Computed properties of Co2PdSi6 (P-3m1)

Co2PdSi6 was derived from Co2NiSi6 (P-3m1; itself made from CoSi2 by substitution) by replacing Ni by Pd.

Structure relaxed by PBEsol in the program VASP. Relaxed separately: the machine-learned potential PET-OMat-S and r2SCAN (our DFT code).

Computing times, on virtual CPUs of a shared Intel Xeon (Granite Rapids) server
Method | k-points | One run
PBEsol (VASP) | 9×9×3 | not given
r2SCAN (our DFT code) | 9×9×3 | 17 s on 1 CPU
PET-OMat-S | n/a | under 1 s on 1 CPU
One run is the wall time to compute the 9-atom cell from scratch, at fixed geometry with those k-points, plus any analysis of its bands, orbitals and charges, which differs between methods.

The density of states is a broadened average over interpolated bands, and can be 20% or more from the value at the Fermi level itself. The properties listed below are for a state with no moment on Co.

{"space_group": "P-3m1 (No. 164)", "abc_angstrom": [3.775, 3.775, 9.85], "angles": [90, 90, 120], "sites": [["Si", "2d", 0.3333, 0.6667, 0.0745], ["Si", "2d", 0.6667, 0.3333, 0.3871], ["Si", "2c", 0, 0, 0.2347], ["Co", "2d", 0.6667, 0.3333, 0.1597], ["Pd", "1b", 0, 0, 0.5]]}

At 0 K, PET-OMat-S finds no imaginary vibration in a supercell of 36 atoms.

Method | Formation energy (eV/atom) | Volume per atom (Å³) | Bulk modulus (GPa) | Density of states at E_F (states/eV per atom)
PBEsol | −0.492 | 13.51 | n/a | 0.25
PET-OMat-S | −0.379 | 13.85 | 140 | n/a
r2SCAN | −0.337 | 13.53 | n/a | 0.23

It has no band gap in PBEsol, and the states at the Fermi level are mainly Co d and Si p.